Magnetic moments of DyFe4Al8 (I4/mmm)

The starting structure is Materials Project mp-5091.

Method
VASP relaxed the atoms and the lattice in PBE, with PBE PAW potentials (Al, Fe_pv, Dy_3), a 520 eV cutoff, Gaussian smearing of 0.1 eV and 6×6×6 k-points along the computed cell's own vectors. The spins are collinear and spin–orbit coupling is left out, so no moment has an orbital part. An atom's moment is the part within a sphere round it, so the atoms' moments needn't add up to the cell's. In a test, such moments on V to Ni lay typically 0.2 to 0.4 μB from measured ordered moments. In a test, a search of spin orders like the one below ended with antiparallel spins for three in four known antiferromagnets, and with parallel ones for seven in eight ferromagnets.

Computing times, on virtual CPUs of a shared server
Method | k-points | Work | Runs | Total CPU time
PBE (VASP) | 6×6×6 | 1 cell of 13 atoms, relaxed | 6 | 2.9 h
A total includes any relaxation, mostly from another method's geometry, and further runs for band edges, spin states, other properties or references, whose cells and meshes can differ.

The 4f electrons of Dy are frozen in the core, as in Dy³⁺, so no computed moment includes theirs. By Hund's rules the free ion has 10 μB, from spin and orbit together, and a crystal's field can lower that. The PBE formation energy is against the pure elements, each relaxed by the same method, and has no fitted corrections. In a test on known compounds, such values lay typically 0.05 eV per atom from measured enthalpies, and over 0.18 in one case of ten. It doesn't show whether the crystal is stable against other compounds.

Structure
The crystal is tetragonal (I4/mmm). Its 13-atom cell in extended XYZ format, in Å:
13
Lattice="-4.3483 4.3483 2.5101 4.3483 -4.3483 2.5101 4.3483 4.3483 -2.5101" pbc="T T T"
Al 5.737 0 0
Al 0 5.737 0
Al 0 2.96 0
Al 2.96 0 0
Al 1.921 0 2.51
Al 2.427 4.348 0
Al 4.348 2.427 0
Al 0 1.921 2.51
Fe 2.174 2.174 -1.255
Fe 2.174 -2.174 1.255
Fe -2.174 2.174 1.255
Fe 2.174 2.174 1.255
Dy 0 0 0

Spin moments in μB, without the 4f electrons of Dy, in the same order of atoms:
PBE: −0.02 −0.02 −0.02 −0.02 −0.02 −0.02 −0.02 −0.02 1.47 1.47 1.47 1.47 −0.11

Results
Property | Method and value
Net spin moment of the 13-atom cell, without the 4f electrons of Dy | PBE gives 5.35 μB
Formation energy | PBE gives −0.429 eV/atom
Volume | PBE gives 14.60 Å³ per atom

In PBE the state given has parallel spins, and no gap or one of under 0.1 eV. Its spins started with sizes of 3 μB on Fe. The crystal was first relaxed from a start with parallel spins, and two other patterns of signs were then tried at that geometry. The first state is the one given. The nearest other had antiparallel spins that cancel, and lay 4 meV per atom of Fe above it. So small a difference leaves the true order open. The relaxation kept the symmetry of the atoms and their starting spins. Any distortions of under 0.02 Å were then averaged out.

Experiment
The measured ordered moment of Fe is 1 μB (Paixao et al., 2000; it includes the orbital moment).